Relaxed structures: ScTi2BiO6

In ScTi2BiO6, every Sc atom was replaced by Al, Fe, Y or La. Each began in the structure of ScTi2BiO6, and the atoms and the lattice relaxed within its symmetry.

ScTi2BiO6 (I4mm), spin-polarized, unstable to distortion according to a learned potential, relaxed in PBEsol (VASP):
{"group": "I4mm", "cell": {"a": 3.808, "c": 19.639}, "sites": [["Bi", "2a", 0, 0, 0.1954], ["O", "2a", 0, 0, 0.6601], ["O", "2a", 0, 0, 0.8869], ["O", "4b", 0, 0.5, 0.0251], ["O", "4b", 0, 0.5, 0.268], ["Sc", "2a", 0, 0, 0.9859], ["Ti", "2a", 0, 0, 0.5692], ["Ti", "2a", 0, 0, 0.7977]]}

AlTi2BiO6 (I4mm), spin-polarized, unstable to distortion according to a learned potential, relaxed in PBEsol (VASP) (doubtful):
{"group": "I4mm", "cell": {"a": 3.646, "c": 19.64}, "sites": [["Al", "2a", 0, 0, 0.3722], ["Bi", "2a", 0, 0, 0.5798], ["O", "2a", 0, 0, 0.0444], ["O", "2a", 0, 0, 0.2832], ["O", "4b", 0, 0.5, 0.1595], ["O", "4b", 0, 0.5, 0.4005], ["Ti", "2a", 0, 0, 0.1945], ["Ti", "2a", 0, 0, 0.9514]]}

FeTi2BiO6 (I4mm), spin-polarized, relaxed in PBEsol (VASP) (doubtful):
{"group": "I4mm", "cell": {"a": 3.798, "c": 18.979}, "sites": [["Bi", "2a", 0, 0, 0.1944], ["Fe", "2a", 0, 0, 0.9871], ["O", "2a", 0, 0, 0.6535], ["O", "2a", 0, 0, 0.8895], ["O", "4b", 0, 0.5, 0.0347], ["O", "4b", 0, 0.5, 0.2648], ["Ti", "2a", 0, 0, 0.5587], ["Ti", "2a", 0, 0, 0.7992]]}

YTi2BiO6 (I4mm), spin-polarized, unstable to distortion according to a learned potential, relaxed in PBEsol (VASP):
{"group": "I4mm", "cell": {"a": 3.901, "c": 19.916}, "sites": [["Bi", "2a", 0, 0, 0.1984], ["O", "2a", 0, 0, 0.6626], ["O", "2a", 0, 0, 0.8784], ["O", "4b", 0, 0.5, 0.0339], ["O", "4b", 0, 0.5, 0.2633], ["Ti", "2a", 0, 0, 0.5735], ["Ti", "2a", 0, 0, 0.7905], ["Y", "2a", 0, 0, 0.9839]]}

LaTi2BiO6 (I4mm), spin-polarized, unstable to distortion according to a learned potential, relaxed in PBEsol (VASP):
{"group": "I4mm", "cell": {"a": 3.831, "c": 20.931}, "sites": [["Bi", "2a", 0, 0, 0.1954], ["La", "2a", 0, 0, 0.9782], ["O", "2a", 0, 0, 0.66], ["O", "2a", 0, 0, 0.8698], ["O", "4b", 0, 0.5, 0.0503], ["O", "4b", 0, 0.5, 0.2586], ["Ti", "2a", 0, 0, 0.5728], ["Ti", "2a", 0, 0, 0.7876]]}

FeTi2BiO6 (I4mm), held on the lattice of ScTi2BiO6, spin-polarized, relaxed in r2SCAN (VASP):
{"group": "I4mm", "cell": {"a": 3.863, "c": 19.83}, "sites": [["Bi", "2a", 0, 0, 0.2012], ["Fe", "2a", 0, 0, 0.9852], ["O", "2a", 0, 0, 0.6475], ["O", "2a", 0, 0, 0.8916], ["O", "4b", 0, 0.5, 0.0328], ["O", "4b", 0, 0.5, 0.2642], ["Ti", "2a", 0, 0, 0.5588], ["Ti", "2a", 0, 0, 0.8032]]}

FeTi2BiO6 (I4mm), held on the lattice of ScTi2BiO6, spin-polarized, relaxed in PBEsol (VASP):
{"group": "I4mm", "cell": {"a": 3.808, "c": 19.641}, "sites": [["Bi", "2a", 0, 0, 0.5844], ["Fe", "2a", 0, 0, 0.3715], ["O", "2a", 0, 0, 0.0368], ["O", "2a", 0, 0, 0.2757], ["O", "4b", 0, 0.5, 0.1525], ["O", "4b", 0, 0.5, 0.4195], ["Ti", "2a", 0, 0, 0.1882], ["Ti", "2a", 0, 0, 0.9452]]}
